Na2LiRh3O6 (C2/m)

This crystal was built from NaRhO2 (R-3m) by replacing 33.3% of the Na by Li in an ordered pattern.

How was it computed?
VASP relaxed the cell in PBE, with PBE PAW potentials (Li_sv, O, Na_pv, Rh_pv), a 520 eV cutoff, Gaussian smearing of 0.02 eV. That geometry also served for the hybrid HSE06 (VASP). A copy was also relaxed with the machine-learned potential SevenNet-l3i5.

Computing times, on virtual CPUs of a shared Intel Xeon (Granite Rapids) server
Method | k-points | One run
PBE (VASP) | 5×5×5 | not given
r2SCAN (our DFT code) | 5×5×5 | 33 s on 1 CPU
HSE06 (VASP) | 3×3×3 | not given
SevenNet-l3i5 | n/a | 1.2 s on 1 CPU
One run is the wall time to compute the 12-atom cell from scratch, at fixed geometry with those k-points, plus any analysis of its bands, orbitals and charges, which differs between methods.

The HSE06 k-mesh misses a band edge, which was reached by a step of 0.08 eV along the PBE bands.

Where are the atoms?
data_Na2LiRh3O6
_symmetry_space_group_name_H-M 'C2/m'
_symmetry_Int_Tables_number 12
_cell_length_a 5.435
_cell_length_b 9.407
_cell_length_c 5.355
_cell_angle_alpha 90
_cell_angle_beta 109.87
_cell_angle_gamma 90
loop_
_atom_site_label
_atom_site_fract_x
_atom_site_fract_y
_atom_site_fract_z
O1 0.2616 0.1639 0.2941
O2 0.2297 0 0.704
Li1 0 0 0
Na1 0 0.3331 0
Rh1 0 0.5 0.5
Rh2 0 0.167 0.5

What is known of its stability?
At 0 K, PBE finds no imaginary vibration at the zone centre. Its PBE energy of mixing from NaRhO2 and LiRhO2 in the R-3m structure is +14 meV/atom.

What does the calculation predict?
Property | Method and value
Band gap (eV) | PBE gives 1.21, HSE06 gives 3.17
Formation energy (eV/atom) | PBE gives −1.173, SevenNet-l3i5 gives −1.142
Volume per atom (Å³) | PBE gives 10.73, SevenNet-l3i5 gives 10.86
Mean static permittivity | PBE gives 25.2
Bulk modulus (GPa) | PBE gives 118, SevenNet-l3i5 gives 131
Mean electronic permittivity | PBE gives 6.93

In PBE the gap is indirect; the valence edge is mainly Rh d and O p; the conduction edge is mainly Rh d.